Relaxed structures: Sn2GeSe6

One point defect at a time was put into Sn2GeSe6: Se vacancy; Sn-on-Se antisite. The perfect cell has 27 atoms. Its lattice was held, and the atoms relaxed.

Sn2GeSe6 (P-31m), relaxed in LDA (SIESTA) (doubtful: it relaxed to a cell whose proportions differ from the given one's by over 8%):
{"group": "P-31m", "cell": {"a": 6.567, "c": 5.64}, "sites": [["Ge", "1a", 0, 0, 0], ["Se", "6k", 0, 0.3235, 0.2782], ["Sn", "2c", "1/3", "2/3", 0]]}

A neutral Se vacancy in Sn2GeSe6 (P-31m), 27-atom cell, relaxed in r2SCAN+D3(BJ) (VASP):
26
Lattice="-6.4969 0 -6.2162 3.2484 5.6264 -6.2162 3.2484 -5.6264 -6.2162" pbc="T T T"
Se -2.163 -3.775 -14.094
Se -2.064 0 -14.063
Se -2.163 3.775 -14.094
Se 1.15 -1.789 -13.974
Se 1.15 1.789 -13.974
Ge -0.023 0 -12.457
Sn 3.145 -2.061 -12.201
Sn 3.145 2.061 -12.201
Se -1.055 -1.822 -10.909
Se 2.124 0 -10.85
Se -1.055 1.822 -10.909
Se 0.998 -1.848 -7.766
Se -2.082 0 -7.767
Se 0.998 1.848 -7.766
Sn -3.264 -1.888 -6.264
Sn 3.262 -1.863 -6.293
Sn -3.264 1.888 -6.264
Sn 3.262 1.863 -6.293
Ge -6.334 0 -6.21
Ge 0.01 0 -6.187
Se 2.193 -3.83 -4.719
Se -4.431 0 -4.679
Se 2.127 0 -4.688
Se 2.193 3.83 -4.719
Se -1.144 -1.723 -4.533
Se -1.144 1.723 -4.533

A neutral Se vacancy in Sn2GeSe6 (P-31m), 27-atom cell, relaxed in rev-vdW-DF2 (VASP):
26
Lattice="-6.5619 0 -6.1064 3.281 5.6828 -6.1064 3.281 -5.6828 -6.1064" pbc="T T T"
Se -2.235 -3.833 -13.875
Se -2.111 0 -13.862
Se -2.235 3.833 -13.875
Se 1.112 -1.801 -13.825
Se 1.112 1.801 -13.825
Ge -0.028 0 -12.257
Sn 3.191 -2.047 -12.024
Sn 3.191 2.047 -12.024
Se -1.056 -1.843 -10.666
Se -1.056 1.843 -10.666
Se 2.112 0 -10.597
Se 1.032 -1.838 -7.697
Se -2.102 0 -7.718
Se 1.032 1.838 -7.697
Sn -3.291 -1.909 -6.179
Sn 3.293 -1.873 -6.16
Sn -3.291 1.909 -6.179
Sn 3.293 1.873 -6.16
Ge 0.007 0 -6.089
Ge -6.38 0 -6
Se 2.242 -3.862 -4.539
Se -4.409 0 -4.523
Se 2.144 0 -4.528
Se 2.242 3.862 -4.539
Se -1.141 -1.748 -4.434
Se -1.141 1.748 -4.434

A neutral Se vacancy in Sn2GeSe6 (P-31m), 27-atom cell, relaxed in LDA (SIESTA) (doubtful: it relaxed to a cell whose proportions differ from the given one's by over 8%):
26
Lattice="-6.5669 0 -5.6397 3.2835 5.6871 -5.6397 3.2835 -5.6871 -5.6397" pbc="T T T"
Ge 0.189 0 -16.71
Se -2.282 -3.858 -12.878
Se 1.083 -1.778 -12.91
Se -2.142 0 -12.857
Se 1.083 1.778 -12.91
Se -2.282 3.858 -12.878
Ge -0.041 0 -11.297
Sn 3.221 -1.964 -11.122
Sn 3.221 1.964 -11.122
Se -1.056 -1.878 -9.761
Se -1.056 1.878 -9.761
Se 2.056 0 -9.589
Se -2.11 0 -7.316
Se 1.07 -1.875 -7.247
Se 1.07 1.875 -7.247
Sn -3.273 -1.918 -5.77
Sn -3.273 1.918 -5.77
Sn 3.274 -1.89 -5.658
Ge 0.002 0 -5.706
Sn 3.274 1.89 -5.658
Se -1.134 -1.746 -4.072
Se -4.296 0 -4.103
Se 2.104 0 -4.098
Se -1.134 1.746 -4.072
Se 2.261 -3.836 -3.996
Se 2.261 3.836 -3.996

A neutral Sn-on-Se antisite in Sn2GeSe6 (P-31m), 27-atom cell, relaxed in r2SCAN+D3(BJ) (VASP):
27
Lattice="-6.4969 0 -6.2162 3.2484 5.6264 -6.2162 3.2484 -5.6264 -6.2162" pbc="T T T"
Ge -0.122 0 -17.918
Se -2.197 -3.633 -14.196
Se -2.197 3.633 -14.196
Se 1.058 -1.779 -14.063
Se 1.058 1.779 -14.063
Se -2.163 0 -14.045
Ge -0.058 0 -12.52
Sn 3.139 -1.96 -12.317
Sn 3.139 1.96 -12.317
Se -1.079 -1.809 -10.937
Se -1.079 1.809 -10.937
Se 2.058 0 -10.829
Se 1 -1.841 -7.79
Se -2.116 0 -7.83
Se 1 1.841 -7.79
Sn -3.319 -1.882 -6.323
Sn -3.319 1.882 -6.323
Sn 3.207 -1.852 -6.245
Ge -0.059 0 -6.22
Sn 3.207 1.852 -6.245
Se 2.045 0 -4.655
Se -1.188 -1.788 -4.637
Se -4.371 0 -4.614
Se -1.188 1.788 -4.637
Se 2.142 -3.688 -4.468
Se 2.142 3.688 -4.468
Sn -0.737 0 -1.85

A neutral Sn-on-Se antisite in Sn2GeSe6 (P-31m), 27-atom cell, relaxed in rev-vdW-DF2 (VASP):
27
Lattice="-6.5619 0 -6.1064 3.281 5.6828 -6.1064 3.281 -5.6828 -6.1064" pbc="T T T"
Ge -0.088 0 -17.569
Se -2.245 -3.691 -13.992
Se -2.245 3.691 -13.992
Se 1.047 -1.785 -13.873
Se 1.047 1.785 -13.873
Se -2.179 0 -13.844
Ge -0.071 0 -12.282
Sn 3.188 -1.937 -12.091
Sn 3.188 1.937 -12.091
Se -1.09 -1.828 -10.688
Se -1.09 1.828 -10.688
Se 2.027 0 -10.528
Se -2.139 0 -7.773
Se 1.017 -1.861 -7.736
Se 1.017 1.861 -7.736
Sn -3.349 -1.9 -6.221
Ge -0.043 0 -6.164
Sn -3.349 1.9 -6.221
Sn 3.232 -1.875 -6.133
Sn 3.232 1.875 -6.133
Se -1.181 -1.798 -4.532
Se -4.375 0 -4.463
Se 2.056 0 -4.529
Se -1.181 1.798 -4.532
Se 2.192 -3.728 -4.301
Se 2.192 3.728 -4.301
Sn -0.808 0 -1.865

A neutral Sn-on-Se antisite in Sn2GeSe6 (P-31m), 27-atom cell, relaxed in LDA (SIESTA) (doubtful: it relaxed to a cell whose proportions differ from the given one's by over 8%):
27
Lattice="-6.5669 0 -5.6397 3.2835 5.6871 -5.6397 3.2835 -5.6871 -5.6397" pbc="T T T"
Ge -0.008 0 -16.118
Se 1.017 -1.802 -12.886
Se -2.149 0 -12.851
Se 1.017 1.802 -12.886
Ge -0.072 0 -11.262
Sn 3.241 -1.903 -11.247
Sn 3.241 1.903 -11.247
Se -1.091 -1.868 -9.696
Se -1.091 1.868 -9.696
Se 2.1 0 -9.634
Se 4.271 -3.752 -7.367
Se -2.204 0 -7.354
Se 4.271 3.752 -7.367
Se 1.06 -1.875 -7.324
Se 1.06 1.875 -7.324
Ge -0.043 0 -5.809
Sn -3.389 -1.88 -5.741
Sn -3.389 1.88 -5.741
Sn 3.243 -1.879 -5.643
Sn 3.243 1.879 -5.643
Se -1.143 -1.796 -4.18
Se -1.143 1.796 -4.18
Se 1.99 0 -4.111
Se 2.166 -3.763 -3.861
Se -4.329 0 -3.921
Se 2.166 3.763 -3.861
Sn -0.901 0 -1.72
